Relaxed structures: In2PSb

One point defect at a time was put into In2PSb: In-on-P antisite (site 2 of 3); In vacancy (site 5 of 6); Sb interstitial. The perfect cell has 36 atoms. Its lattice was held, and the atoms relaxed.

A neutral In-on-P antisite (site 2 of 3) in In2PSb (P3m1), 36-atom cell, spin-polarized, relaxed in r2SCAN:
{"group": "P31m", "cell": {"a": 7.611, "c": 21.761}, "sites": [["In", "1a", 0, 0, 0.1776], ["In", "1a", 0, 0, 0.3803], ["In", "1a", 0, 0, 0.5134], ["In", "1a", 0, 0, 0.8104], ["In", "2b", "1/3", "2/3", 0.1684], ["In", "2b", "1/3", "2/3", 0.506], ["In", "2b", "1/3", "2/3", 0.8134], ["In", "3c", 0, 0.6444, 0.3543], ["In", "3c", 0, 0.6641, 0.6606], ["In", "3c", 0, 0.6722, 0.9918], ["P", "1a", 0, 0, 0.6934], ["P", "2b", "1/3", "2/3", 0.3882], ["P", "2b", "1/3", "2/3", 0.6961], ["P", "3c", 0, 0.6626, 0.5428], ["Sb", "1a", 0, 0, 0.0466], ["Sb", "2b", "1/3", "2/3", 0.0396], ["Sb", "3c", 0, 0.658, 0.2225], ["Sb", "3c", 0, 0.6692, 0.863]]}

A neutral In-on-P antisite (site 2 of 3) in In2PSb (P3m1), 36-atom cell, spin-polarized, relaxed in PBEsol:
{"group": "P31m", "cell": {"a": 7.567, "c": 21.637}, "sites": [["In", "1a", 0, 0, 0.1788], ["In", "1a", 0, 0, 0.3805], ["In", "1a", 0, 0, 0.5136], ["In", "1a", 0, 0, 0.8089], ["In", "2b", "1/3", "2/3", 0.168], ["In", "2b", "1/3", "2/3", 0.5072], ["In", "2b", "1/3", "2/3", 0.8124], ["In", "3c", 0, 0.6434, 0.3553], ["In", "3c", 0, 0.6641, 0.6605], ["In", "3c", 0, 0.6736, 0.9913], ["P", "1a", 0, 0, 0.6921], ["P", "2b", "1/3", "2/3", 0.3888], ["P", "2b", "1/3", "2/3", 0.6952], ["P", "3c", 0, 0.6629, 0.5423], ["Sb", "1a", 0, 0, 0.0478], ["Sb", "2b", "1/3", "2/3", 0.0393], ["Sb", "3c", 0, 0.6567, 0.2235], ["Sb", "3c", 0, 0.6697, 0.8626]]}

A neutral In vacancy (site 5 of 6) in In2PSb (P3m1), 36-atom cell, spin-polarized, relaxed in r2SCAN:
{"group": "P31m", "cell": {"a": 7.611, "c": 21.761}, "sites": [["In", "1a", 0, 0, 0.5067], ["In", "1a", 0, 0, 0.8105], ["In", "2b", "1/3", "2/3", 0.1789], ["In", "2b", "1/3", "2/3", 0.5023], ["In", "2b", "1/3", "2/3", 0.8128], ["In", "3c", 0, 0.6648, 0.6581], ["In", "3c", 0, 0.6729, 0.3485], ["In", "3c", 0, 0.6857, 0.9961], ["P", "1a", 0, 0, 0.3896], ["P", "1a", 0, 0, 0.6931], ["P", "2b", "1/3", "2/3", 0.3834], ["P", "2b", "1/3", "2/3", 0.6951], ["P", "3c", 0, 0.6647, 0.54], ["Sb", "1a", 0, 0, 0.0626], ["Sb", "2b", "1/3", "2/3", 0.0456], ["Sb", "3c", 0, 0.6687, 0.8657], ["Sb", "3c", 0, 0.733, 0.2179]]}

A neutral In vacancy (site 5 of 6) in In2PSb (P3m1), 36-atom cell, spin-polarized, relaxed in PBEsol:
{"group": "P31m", "cell": {"a": 7.567, "c": 21.637}, "sites": [["In", "1a", 0, 0, 0.5065], ["In", "1a", 0, 0, 0.809], ["In", "2b", "1/3", "2/3", 0.18], ["In", "2b", "1/3", "2/3", 0.5011], ["In", "2b", "1/3", "2/3", 0.8132], ["In", "3c", 0, 0.6639, 0.6577], ["In", "3c", 0, 0.6737, 0.3472], ["In", "3c", 0, 0.6902, 0.9978], ["P", "1a", 0, 0, 0.3892], ["P", "1a", 0, 0, 0.6917], ["P", "2b", "1/3", "2/3", 0.3819], ["P", "2b", "1/3", "2/3", 0.6953], ["P", "3c", 0, 0.6642, 0.5393], ["Sb", "1a", 0, 0, 0.069], ["Sb", "2b", "1/3", "2/3", 0.0464], ["Sb", "3c", 0, 0.6708, 0.8668], ["Sb", "3c", 0, 0.7389, 0.2164]]}

A neutral Sb interstitial in In2PSb (P3m1), 36-atom cell, relaxed in r2SCAN:
37
Lattice="6.5915 -3.8056 0 -6.5915 -3.8056 0 0 0 -21.7614" pbc="T T T"
In 4.373 -2.824 -21.614
In -4.37 -2.594 -21.638
In -0.022 -2.715 -21.479
Sb -4.442 -2.564 -18.826
Sb 4.342 -2.574 -18.815
Sb -0.015 -2.571 -18.703
In 2.191 -3.862 -17.67
In -2.259 -3.838 -17.719
In 6.546 -3.805 -17.7
P -2.245 -3.829 -15.163
P 2.167 -3.834 -15.128
P 6.552 -3.817 -15.148
In -4.432 -2.562 -14.399
In -0.043 -2.557 -14.437
In 4.357 -2.549 -14.407
P -0.038 -2.536 -11.872
P 2.152 -6.342 -11.833
P 4.349 -2.523 -11.844
In -2.226 -3.786 -11.131
In 2.153 -3.795 -11.131
In 6.535 -3.814 -11.146
P -0.053 -7.576 -8.576
P -2.205 -3.756 -8.553
P 2.144 -3.76 -8.551
In -2.249 -6.298 -7.869
In 2.18 -6.313 -7.921
In -0.037 -2.463 -7.771
Sb 1.493 -6.443 -5.175
Sb -2.125 -6.054 -5.026
Sb 0.313 -2.889 -4.942
In 2.98 -4.406 -3.997
Sb -4.39 -4.917 -3.768
In -0.212 -5.361 -2.926
In -1.434 -1.938 -2.897
Sb 2.114 -3.912 -1.146
Sb 0.023 -0.171 -1.035
Sb -2.194 -3.993 -0.941

A neutral Sb interstitial in In2PSb (P3m1), 36-atom cell, relaxed in PBEsol:
37
Lattice="6.5536 -3.7837 0 -6.5536 -3.7837 0 0 0 -21.6374" pbc="T T T"
In 2.221 -6.272 -21.521
In 4.379 -2.78 -21.501
In -0.001 -2.724 -21.426
Sb 2.138 -6.332 -18.72
Sb 4.306 -2.556 -18.71
Sb -0.012 -2.559 -18.646
In -2.228 -3.809 -17.611
In 2.169 -3.841 -17.555
In 6.505 -3.794 -17.604
P -2.226 -3.808 -15.067
P 6.519 -3.801 -15.06
P 2.157 -3.813 -15.027
In -4.404 -2.552 -14.308
In -0.038 -2.544 -14.343
In 4.336 -2.537 -14.317
P 2.142 -6.316 -11.751
P -0.03 -2.531 -11.788
P 4.326 -2.517 -11.762
In -2.209 -3.771 -11.056
In 6.497 -3.802 -11.067
In 2.147 -3.786 -11.045
P 2.149 -3.762 -8.47
P 6.508 -3.758 -8.508
P -2.168 -3.746 -8.487
In -2.228 -6.268 -7.791
In -4.365 -2.526 -7.842
In -0.01 -2.46 -7.704
Sb 1.34 -6.553 -5.142
Sb -2.05 -6.005 -4.958
Sb 0.266 -2.882 -4.87
In 2.859 -4.399 -4.242
Sb -4.357 -4.939 -3.609
In -1.526 -1.794 -2.897
In -0.168 -5.256 -2.826
Sb 2.166 -3.833 -1.259
Sb -2.226 -3.951 -1.005
Sb 0.068 -0.16 -1.048
